Relaxed structures: CoFe

In CoFe, every Fe atom was replaced by Al, Ti or Ga. Each began in the structure of CoFe, and the atoms and the lattice relaxed within its symmetry.

CoGa (Pm-3m), held on the lattice of CoFe, spin-polarized, relaxed in PBEsol (GPAW):
{"group": "Pm-3m", "cell": {"a": 2.733}, "sites": [["Co", "1b", 0.5, 0.5, 0.5], ["Ga", "1a", 0, 0, 0]]}
